Relaxed structures: TaV2CN2

Biaxial strain was applied to TaV2CN2 in the (001) plane. Positive strain is tensile. Indices refer to the conventional cell of the ordered crystal (Amm2). On the hexagonal axes of the simpler crystal in which C and N aren't told apart, (001) is of the type {11-20}. The atoms and the rest of the lattice relaxed, so that the only stress is the imposed one.

TaV2CN2 (Amm2), relaxed in r2SCAN (VASP):
{"group": "Amm2", "cell": {"a": 2.728, "b": 8.55, "c": 4.918}, "sites": [["C", "2a", 0, 0, 0.9874], ["N", "4d", 0, 0.1718, 0.5042], ["Ta", "2b", 0.5, 0, 0.3364], ["V", "4e", 0.5, 0.1666, 0.8339]]}

TaV2CN2 (Amm2), -0.8% biaxial strain in the (001) plane, relaxed in r2SCAN (VASP):
{"group": "Amm2", "cell": {"a": 2.706, "b": 8.481, "c": 4.94}, "sites": [["C", "2a", 0, 0, 0.0126], ["N", "4d", 0, 0.1721, 0.4952], ["Ta", "2b", 0.5, 0, 0.6641], ["V", "4e", 0.5, 0.1664, 0.1665]]}

TaV2CN2 (Amm2), -0.8% biaxial strain in the (001) plane, relaxed in PBE (VASP):
{"group": "Amm2", "cell": {"a": 2.717, "b": 8.506, "c": 4.956}, "sites": [["C", "2a", 0, 0, 0.0129], ["N", "4d", 0, 0.1723, 0.4949], ["Ta", "2b", 0.5, 0, 0.6645], ["V", "4e", 0.5, 0.1666, 0.1664]]}

TaV2CN2 (Amm2), -1.6% biaxial strain in the (001) plane, relaxed in r2SCAN (VASP):
{"group": "Amm2", "cell": {"a": 2.684, "b": 8.413, "c": 4.963}, "sites": [["C", "2a", 0, 0, 0.0125], ["N", "4d", 0, 0.1724, 0.4945], ["Ta", "2b", 0.5, 0, 0.6647], ["V", "4e", 0.5, 0.1663, 0.1668]]}

TaV2CN2 (Amm2), -1.6% biaxial strain in the (001) plane, relaxed in PBE (VASP):
{"group": "Amm2", "cell": {"a": 2.695, "b": 8.438, "c": 4.979}, "sites": [["C", "2a", 0, 0, 0.0128], ["N", "4d", 0, 0.1726, 0.4943], ["Ta", "2b", 0.5, 0, 0.6651], ["V", "4e", 0.5, 0.1664, 0.1668]]}

TaV2CN2 (Amm2), -2.4% biaxial strain in the (001) plane, relaxed in r2SCAN (VASP):
{"group": "Amm2", "cell": {"a": 2.663, "b": 8.344, "c": 4.988}, "sites": [["C", "2a", 0, 0, 0.0123], ["N", "4d", 0, 0.1727, 0.4938], ["Ta", "2b", 0.5, 0, 0.6655], ["V", "4e", 0.5, 0.1661, 0.1673]]}

TaV2CN2 (Amm2), -2.4% biaxial strain in the (001) plane, relaxed in PBE (VASP):
{"group": "Amm2", "cell": {"a": 2.674, "b": 8.369, "c": 5.005}, "sites": [["C", "2a", 0, 0, 0.0126], ["N", "4d", 0, 0.1728, 0.4936], ["Ta", "2b", 0.5, 0, 0.6658], ["V", "4e", 0.5, 0.1663, 0.1673]]}

TaV2CN2 (Amm2), -2.4% biaxial strain in the (001) plane, other dimensions held, relaxed in r2SCAN (VASP):
{"group": "Amm2", "cell": {"a": 2.663, "b": 8.344, "c": 4.918}, "sites": [["C", "2a", 0, 0, 0.0135], ["N", "4d", 0, 0.173, 0.4939], ["Ta", "2b", 0.5, 0, 0.6648], ["V", "4e", 0.5, 0.1664, 0.167]]}

TaV2CN2 (Amm2), -2.4% biaxial strain in the (001) plane, other dimensions held, relaxed in PBE (VASP):
{"group": "Amm2", "cell": {"a": 2.674, "b": 8.369, "c": 4.933}, "sites": [["C", "2a", 0, 0, 0.0138], ["N", "4d", 0, 0.1731, 0.4936], ["Ta", "2b", 0.5, 0, 0.6651], ["V", "4e", 0.5, 0.1666, 0.167]]}
